Computed properties of SnGe2N4 (P21/m)

SnGe2N4 was derived from Si3N4 (P63/m) by replacing Si by Sn, then replacing 66.7% of the Sn by Ge in an ordered pattern.

How was it computed?
Our DFT code relaxed the cell in PBEsol, with our DFT code's soft PAW datasets, plane waves to 420 eV, Gaussian smearing of 0.02 eV. That geometry also served for the hybrid HSE06 (our DFT code).

Computing times, on virtual CPUs of a shared Intel Xeon (Granite Rapids) server
Method | k-points | One run
PBEsol (our DFT code) | 3×3×7 | 77 s on 1 CPU
MS2 (VASP) | 3×3×7 | not given
HSE06 (our DFT code) | 2×2×4 | 6.3 min on 1 CPU
One run is the wall time to compute the 14-atom cell from scratch, at fixed geometry with those k-points, plus any analysis of its bands, orbitals and charges, which differs between methods.

Where are the atoms?
The crystal is monoclinic (P21/m). Its primitive cell in fractional coordinates:
a, b, c = 8.338, 8.269, 3.19 Å; α, β, γ = 90°, 90°, 119.03°
N 0.3436 0.6814 0.75
N 0.6564 0.3186 0.25
N 0.0003 0.6782 0.75
N 0.3072 0.9746 0.25
N 0.6622 0.7044 0.25
N 0.3378 0.2956 0.75
N 0.9997 0.3218 0.25
N 0.6928 0.0254 0.75
Ge 0.2485 0.8404 0.75
Ge 0.4077 0.2297 0.25
Ge 0.5923 0.7703 0.75
Ge 0.7515 0.1596 0.25
Sn 0.8358 0.5935 0.25
Sn 0.1642 0.4065 0.75

What is known of its stability?
At 0 K, PBEsol finds no imaginary vibration at the zone centre, though local-orbital PBEsol in the program SIESTA finds it unstable, with imaginary vibration at the zone centre (down to 45i cm⁻¹). Its PBEsol energy of mixing from Sn3N4 and Ge3N4 in the P63/m structure is +35 meV/atom.

What does the calculation predict?
Band gap (eV): PBEsol gives 1.13, HSE06 gives 2.56
Formation energy (eV/atom): PBEsol gives 0.006
Volume per atom (Å³): PBEsol gives 13.74
Bulk modulus (GPa): PBEsol gives 160

In PBEsol the gap is direct; the valence edge is mainly N p; the conduction edge is mainly N s and Ge s. In VASP, PBEsol gives a formation energy of −0.042 eV/atom.